Relaxed structures from a DFT study of C on O's site in BaTiO3 (R3m)

They can include metastable forms and reference structures, such as a clean host or a free molecule. Learned potentials proposed many of the starting structures, and made any amorphous part.

A periodic cell (12 Ba, 1 C, 35 O and 12 Ti atoms, charge -2), relaxed in DD-RSH-CAM:
60
Lattice="-5.6797 6.5584 -4.6628 2.8399 8.198 4.6628 5.6797 6.5584 -4.6628" pbc="T T T"
O -2.82 9.808 -6.922
O 2.833 9.803 -6.871
O -1.386 12.315 -6.876
O 1.37 12.31 -6.879
O 0.041 14.677 -6.917
Ti -0.008 13.11 -5.944
O -4.128 8.951 -4.686
Ba -2.846 11.456 -4.663
Ba 2.826 11.494 -4.671
O -2.835 6.503 -4.561
O -1.349 9.03 -4.557
O 4.296 8.982 -4.636
O 1.449 13.962 -4.564
Ba 0.011 16.384 -4.64
O 2.836 16.387 -4.573
O 2.841 6.511 -4.549
O 1.397 9.043 -4.544
O 0.001 11.442 -4.548
O 4.22 13.968 -4.547
Ti 0.037 9.848 -3.572
Ti 5.542 9.909 -3.467
Ti 2.789 14.733 -3.533
Ba 5.669 13.145 -2.356
Ba -0.006 3.284 -2.315
Ba -2.827 8.201 -2.342
Ba 2.815 8.179 -2.344
O -4.178 10.658 -2.257
C 4.257 10.652 -2.295
Ba 0 13.119 -2.325
O 2.804 13.153 -2.258
O -1.369 15.58 -2.256
O 1.447 15.58 -2.261
Ba 2.828 18.007 -2.331
O -1.399 5.771 -2.212
O 1.378 5.761 -2.225
O -0.001 8.155 -2.211
O -1.458 10.679 -2.222
O 1.371 10.661 -2.244
O -2.839 13.074 -2.214
O 4.318 15.609 -2.205
Ti -2.84 11.444 -1.264
Ti 2.883 11.434 -1.278
Ti 5.718 16.416 -1.253
Ti -0.02 6.514 -1.243
Ti -0.067 16.438 -1.21
O 0.037 4.918 0.029
Ba -0.023 9.822 -0.006
Ba 2.823 14.764 -0.021
O 1.474 7.403 0.117
O 4.227 7.401 0.098
O 2.816 9.793 0.135
O -1.409 12.314 0.12
O 4.274 12.343 0.134
O 7.044 12.322 0.097
O 1.326 12.334 0.174
Ti 2.846 8.197 1.066
Ti -0.024 13.11 1.067
Ti 5.662 13.103 1.057
O 1.398 9.04 2.429
Ba 2.846 8.207 4.65

A periodic cell (12 Ba, 1 C, 35 O and 12 Ti atoms, charge +2, net moment 2 μB), relaxed in DD-RSH-CAM:
60
Lattice="-5.6797 6.5584 -4.6628 2.8399 8.198 4.6628 5.6797 6.5584 -4.6628" pbc="T T T"
O 1.413 12.284 -6.961
O -2.837 9.8 -6.931
O -1.353 12.35 -6.917
O 0.119 14.71 -6.942
O 2.827 9.743 -6.814
Ti 0.005 13.189 -5.995
Ba -2.718 11.529 -4.734
Ba 2.731 11.557 -4.747
Ba 0.009 16.397 -4.674
O -2.837 6.45 -4.558
O 2.818 6.557 -4.569
O -4.257 8.979 -4.635
O -1.37 9.03 -4.56
O 1.402 8.979 -4.569
O 0.023 11.39 -4.571
O 1.433 13.949 -4.599
O 4.194 13.904 -4.565
O 2.837 16.332 -4.591
Ti 2.81 14.748 -3.656
Ti 0.019 9.826 -3.643
O 4.135 9.755 -3.506
Ti 6.097 9.953 -3.523
C 4.143 10.498 -2.446
Ba -0.01 13.144 -2.392
Ba 5.697 13.129 -2.359
Ba 2.803 18.056 -2.371
Ba -2.746 8.164 -2.345
O -4.161 10.66 -2.271
O 4.225 15.538 -2.299
O 1.377 15.599 -2.258
O -1.397 5.699 -2.241
O 1.364 5.718 -2.245
Ba 2.692 8.049 -2.244
O -0.008 8.086 -2.196
O -1.422 10.678 -2.221
O 1.439 10.663 -2.215
O -2.795 13.054 -2.208
O 2.772 13.073 -2.209
O -1.374 15.59 -2.242
Ti -0.02 6.478 -1.278
Ti 5.486 16.303 -1.331
Ti 0.007 16.411 -1.339
Ti -2.694 11.513 -1.241
Ti 2.644 11.567 -1.189
Ba 0.003 9.787 -0.016
Ba -2.847 14.721 -0.026
Ba 2.787 14.747 -0.008
O 0.142 4.867 0.079
O 4.247 7.414 0.058
O 2.82 9.789 0.15
O -1.414 12.276 0.088
O 1.377 12.265 0.09
O 4.288 12.304 0.054
O 7.033 12.334 0.082
O 1.482 7.399 0.16
Ti 5.652 13.097 1.003
Ti 2.862 8.215 1.058
Ti -0.058 13.151 1.09
Ba 2.821 11.458 2.29
O 1.36 9.062 2.551

A periodic cell (12 Ba, 36 O and 12 Ti atoms), relaxed in HSE06:
60
Lattice="-5.6797 6.5584 -4.6628 2.8399 8.198 4.6628 5.6797 6.5584 -4.6628" pbc="T T T"
Ba 0.055 9.872 -6.975
O -2.865 9.789 -6.9
O 2.816 9.787 -6.909
O 1.362 12.308 -6.907
O -0.024 14.711 -6.91
Ti -2.699 8.275 -5.835
Ti 2.981 8.283 -5.837
Ti 0.14 13.201 -5.846
O -2.862 6.51 -4.575
O 2.819 6.508 -4.569
Ba -5.62 6.589 -4.643
Ba 0.067 6.59 -4.636
O -1.479 8.987 -4.636
O 1.364 9.026 -4.576
O 4.2 8.985 -4.638
O -0.022 11.422 -4.574
Ba -2.78 11.515 -4.633
Ba 2.903 11.508 -4.639
O 1.362 13.908 -4.632
O 4.198 13.95 -4.57
O 2.817 16.345 -4.574
Ba 0.062 16.437 -4.642
Ti -2.69 4.997 -3.508
Ti 2.987 4.998 -3.506
Ti 0.144 9.917 -3.508
Ti 5.823 9.921 -3.505
Ti 2.981 14.839 -3.508
Ba 0.068 3.313 -2.303
O -1.476 5.709 -2.301
O 4.206 5.712 -2.294
Ba -2.776 8.232 -2.307
Ba 2.907 8.234 -2.303
O 1.364 10.623 -2.302
O 7.044 10.63 -2.3
Ba 5.737 13.144 -2.306
Ba 0.061 13.152 -2.309
O 4.203 15.545 -2.304
O 1.368 5.753 -2.239
O -0.019 8.146 -2.238
O -1.472 10.666 -2.241
O 4.201 10.667 -2.244
O -2.863 13.061 -2.238
O 2.815 13.066 -2.246
O 1.357 15.589 -2.24
Ti 0.146 6.641 -1.167
Ti -2.688 11.555 -1.173
Ti 2.981 11.556 -1.182
O 1.367 7.35 0.037
Ba 0.066 9.869 0.024
O -1.471 12.266 0.03
O 4.202 12.265 0.028
O 1.358 2.473 0.096
O -0.025 4.873 0.09
O 4.207 7.392 0.09
O 2.82 9.789 0.091
O 1.365 12.306 0.087
O 7.038 12.303 0.081
Ti 2.983 8.28 1.155
O 1.36 9.026 2.419
O 4.205 8.987 2.358

A periodic cell (12 Ba, 36 O and 12 Ti atoms), relaxed in DD-RSH-CAM:
60
Lattice="-5.6797 6.5584 -4.6628 2.8399 8.198 4.6628 5.6797 6.5584 -4.6628" pbc="T T T"
Ba 0.063 9.884 -6.979
O -2.861 9.791 -6.907
O 2.817 9.791 -6.91
O 1.357 12.323 -6.91
O -0.023 14.714 -6.912
Ti 0.141 13.211 -5.851
Ti -2.693 8.286 -5.844
Ti 2.984 8.292 -5.844
O -2.863 6.513 -4.58
O 2.818 6.51 -4.573
Ba -5.619 6.6 -4.646
Ba 0.064 6.6 -4.645
O -1.481 8.992 -4.644
O 1.359 9.039 -4.577
O 4.199 8.997 -4.645
O -0.022 11.426 -4.574
Ba -2.778 11.52 -4.643
Ba 2.902 11.523 -4.648
O 1.356 13.913 -4.647
O 4.199 13.96 -4.579
O 2.818 16.349 -4.577
Ba 0.064 16.441 -4.645
Ti -2.696 5.01 -3.515
Ti 2.984 5.009 -3.51
Ti 0.144 9.928 -3.512
Ti 5.823 9.929 -3.512
Ti 2.986 14.847 -3.513
Ba 0.064 3.324 -2.314
O -1.483 5.714 -2.316
O 4.202 5.716 -2.308
Ba -2.778 8.242 -2.313
Ba 2.902 8.242 -2.316
O 1.362 10.633 -2.311
O 7.039 10.634 -2.314
Ba 0.059 13.161 -2.317
Ba 5.743 13.161 -2.312
O 4.198 15.552 -2.313
O 1.36 5.76 -2.244
O -0.022 8.15 -2.244
O -1.481 10.678 -2.245
O 4.199 10.681 -2.246
O -2.862 13.069 -2.245
O 2.815 13.07 -2.247
O 1.357 15.598 -2.245
Ti 0.148 6.648 -1.178
Ti -2.695 11.566 -1.181
Ti 2.984 11.567 -1.182
O 1.361 7.356 0.02
Ba 0.062 9.881 0.018
O -1.48 12.271 0.018
O 4.199 12.273 0.017
O 1.357 2.484 0.088
O -0.023 4.876 0.085
O 4.198 7.401 0.083
O 2.817 9.791 0.085
O 1.357 12.319 0.082
O 7.038 12.319 0.088
Ti 2.984 8.289 1.148
O 4.198 8.993 2.348
O 1.358 9.041 2.417

A periodic cell (12 Ba, 1 C, 35 O and 12 Ti atoms, charge +5, atomic moments summing to 0.8 μB), relaxed in r2SCAN:
60
Lattice="-5.6797 6.5584 -4.6628 2.8399 8.198 4.6628 5.6797 6.5584 -4.6628" pbc="T T T"
Ba 0.079 9.845 -6.967
O -1.348 12.302 -6.991
O -2.779 9.767 -6.941
O 2.835 9.802 -6.895
O 1.438 12.313 -6.915
O 0.103 14.816 -6.904
Ti -2.675 8.229 -5.837
Ti 0.153 13.213 -5.819
Ba -2.754 11.507 -4.677
O 1.474 18.787 -4.671
O -2.825 6.534 -4.564
O -4.206 9.004 -4.594
O -1.401 8.978 -4.635
O 1.407 9.014 -4.596
O 4.282 9.014 -4.593
O 0.003 11.433 -4.613
Ba 2.896 11.494 -4.633
O 1.451 13.868 -4.6
O 4.265 13.911 -4.562
O -1.4 13.971 -4.641
O 2.866 16.317 -4.575
Ba 0.215 16.253 -4.428
Ti 5.718 9.691 -3.733
Ti 0.032 9.829 -3.648
Ti 3.1 5.019 -3.452
Ti 2.983 14.771 -3.522
Ti -2.781 5.095 -3.386
Ba -0.026 13.161 -2.355
Ba 5.903 13.35 -2.429
O -1.412 5.701 -2.257
O 1.463 5.68 -2.336
O 0.015 8.1 -2.279
Ba -2.723 8.201 -2.288
Ba 2.873 8.174 -2.329
O -1.615 10.647 -2.27
O 1.262 10.575 -2.307
O -2.814 13.103 -2.295
O 4.291 15.538 -2.278
O -1.422 15.558 -2.347
O 2.899 12.858 -2.189
O 1.452 15.496 -2.207
O 5.032 10.832 -2.028
Ti 5.73 16.444 -1.276
Ti 0.167 6.592 -1.227
C 4.309 11.454 -1.233
Ti 2.268 11.425 -1.096
Ti -2.609 11.643 -1.033
O 4.509 12.11 -0.186
O 1.462 7.366 -0.037
Ba -0.061 9.759 0.027
O 2.838 9.867 -0.042
Ba 2.926 14.733 0.01
Ba -2.76 14.774 -0.021
O -1.366 12.306 0.055
O 5.737 14.66 0.064
O 0.102 4.823 0.165
O 1.348 12.319 0.154
Ti 2.997 8.248 1.13
Ba 2.919 11.484 2.314
O 1.439 9.11 2.366
